Relaxed structures: BN

In BN, one N atom in 18 was replaced by C or O. All runs used one cell of 36 atoms, in which the atoms and the lattice relaxed.

C substituting for N in BN (P63mc), 1 in 18, relaxed in PBE (Quantum ESPRESSO):
{"group": "R3m", "cell": {"a": 7.679, "c": 12.72}, "sites": [["B", "3a", 0, 0, 0.1108], ["B", "3a", 0, 0, 0.4443], ["B", "3a", 0, 0, 0.7779], ["B", "9b", 0.1101, 0.555, 0.9429], ["B", "9b", 0.1107, 0.5554, 0.6111], ["B", "9b", 0.1109, 0.5555, 0.2776], ["B", "18c", 0.0003, 0.3329, 0.4441], ["C", "3a", 0, 0, 0.3207], ["N", "3a", 0, 0, 0.6533], ["N", "3a", 0, 0, 0.9863], ["N", "9b", 0.1096, 0.5548, 0.8187], ["N", "9b", 0.1098, 0.5549, 0.1544], ["N", "9b", 0.111, 0.5555, 0.4864], ["N", "18c", 0.001, 0.3333, 0.6532]]}

O substituting for N in BN (P63mc), 1 in 18, relaxed in PBE (Quantum ESPRESSO):
{"group": "R3m", "cell": {"a": 7.683, "c": 12.694}, "sites": [["B", "3a", 0, 0, 0.1144], ["B", "3a", 0, 0, 0.4445], ["B", "3a", 0, 0, 0.778], ["B", "9b", 0.0934, 0.5467, 0.608], ["B", "9b", 0.1108, 0.2216, 0.2773], ["B", "9b", 0.1111, 0.5555, 0.2773], ["B", "18c", 0.0004, 0.3337, 0.1105], ["N", "3a", 0, 0, 0.3204], ["N", "3a", 0, 0, 0.6535], ["N", "9b", 0.1104, 0.5552, 0.4869], ["N", "9b", 0.111, 0.222, 0.153], ["N", "9b", 0.1111, 0.5555, 0.1532], ["N", "18c", 0.0001, 0.3332, 0.3198], ["O", "3a", 0, 0, 0.9906]]}
